Relaxed structures: Sn3Si5

One point defect at a time was put into Sn3Si5: Si vacancy (next to 2 Si and 2 Sn); Si vacancy (next to 4 Si); Si-on-Sn antisite (site 1 of 2). The perfect cell has 32 atoms. Its lattice was held, and the atoms relaxed.

A neutral Si vacancy (next to 2 Si and 2 Sn) in Sn3Si5 (P-4m2), 32-atom cell, relaxed in PBEsol:
31
Lattice="0 8.2802 0 -8.2802 0 0 4.1401 4.1401 11.6801" pbc="T T T"
Si -0.112 2.111 1.116
Si -0.112 6.166 1.116
Si -4.153 2.083 1.209
Si -4.153 6.194 1.209
Sn -0.044 4.139 2.747
Sn -0.071 8.279 2.663
Sn -4.102 4.139 2.822
Sn -4.156 8.279 2.764
Si -6.271 8.279 4.24
Si -6.24 4.139 4.292
Si -2.079 8.279 4.287
Si -2.026 4.139 4.422
Sn 2.049 6.224 5.826
Sn 2.049 10.333 5.826
Sn -1.994 6.28 5.928
Sn -1.994 10.278 5.928
Si -4.151 6.274 7.378
Si -4.151 10.284 7.378
Si 0.088 6.395 7.527
Si 0.088 10.163 7.527
Sn -4.167 4.139 8.827
Sn -0.028 4.139 8.785
Sn -4.278 8.279 9.036
Sn 0.61 8.279 9.453
Si -2.081 4.139 10.395
Si 2.016 4.139 10.365
Si -1.981 8.279 10.352
Si 1.958 6.222 11.48
Si 1.958 10.336 11.48
Si -2.105 6.231 11.644
Si -2.105 10.326 11.644

A neutral Si vacancy (next to 4 Si) in Sn3Si5 (P-4m2), 32-atom cell, relaxed in PBEsol:
{"group": "I-4m2", "cell": {"a": 8.28, "c": 23.36}, "sites": [["Si", "2b", 0, 0, 0.5], ["Si", "4f", 0, 0.5, 0], ["Si", "8i", 0, 0.2246, 0.9629], ["Si", "8i", 0, 0.2453, 0.1846], ["Si", "8i", 0, 0.2514, 0.4455], ["Si", "8i", 0, 0.2571, 0.6803], ["Sn", "2c", 0, 0.5, 0.25], ["Sn", "2d", 0, 0.5, 0.75], ["Sn", "4e", 0, 0, 0.2543], ["Sn", "16j", 0.2357, 0.2455, 0.8848]]}

A neutral Si-on-Sn antisite (site 1 of 2) in Sn3Si5 (P-4m2), 32-atom cell, relaxed in PBEsol:
32
Lattice="0 8.2802 0 -8.2802 0 0 4.1401 4.1401 11.6801" pbc="T T T"
Si -6.237 2.04 0.035
Si -2.043 2.04 0.035
Si -6.237 6.24 0.035
Si -2.043 6.24 0.035
Si -4.14 2.06 1.253
Si -4.14 6.22 1.253
Si 0 1.952 1.368
Si 0 6.329 1.368
Sn -4.14 4.14 2.793
Sn 0 4.14 2.8
Sn -4.14 8.28 2.798
Si 0 8.28 2.778
Si -6.347 8.28 4.193
Si -1.933 8.28 4.193
Si -6.215 4.14 4.328
Si -2.066 4.14 4.328
Sn -2.035 6.249 5.805
Sn 2.035 6.249 5.805
Sn -2.035 10.312 5.805
Sn 2.035 10.312 5.805
Si -4.14 6.251 7.304
Si -4.14 10.309 7.304
Si 0 6.231 7.39
Si 0 10.33 7.39
Sn -4.14 4.14 8.809
Sn 0 4.14 8.888
Sn -4.14 8.28 8.888
Sn 0 8.28 8.966
Si -2.089 4.14 10.403
Si 2.089 4.14 10.403
Si -2.108 8.28 10.482
Si 2.108 8.28 10.482
